Relaxed structures: TaWCN

In TaWCN, every Ta atom was replaced by Ti or V. Each began in the structure of TaWCN, and the atoms and the lattice relaxed within its symmetry.

VWCN (Pmm2), relaxed in PBE (Quantum ESPRESSO):
{"group": "Pmm2", "cell": {"a": 2.77, "b": 2.851, "c": 4.897}, "sites": [["C", "1b", 0, 0.5, 0.3378], ["N", "1a", 0, 0, 0.8283], ["V", "1c", 0.5, 0, 0.4974], ["W", "1d", 0.5, 0.5, 0.0031]]}

VWCN (Pmm2), held on the lattice of TaWCN, relaxed in PBE (Quantum ESPRESSO):
{"group": "Pmm2", "cell": {"a": 2.869, "b": 2.952, "c": 5.094}, "sites": [["C", "1b", 0, 0.5, 0.3322], ["N", "1a", 0, 0, 0.834], ["V", "1c", 0.5, 0, 0.4952], ["W", "1d", 0.5, 0.5, 0.0053]]}
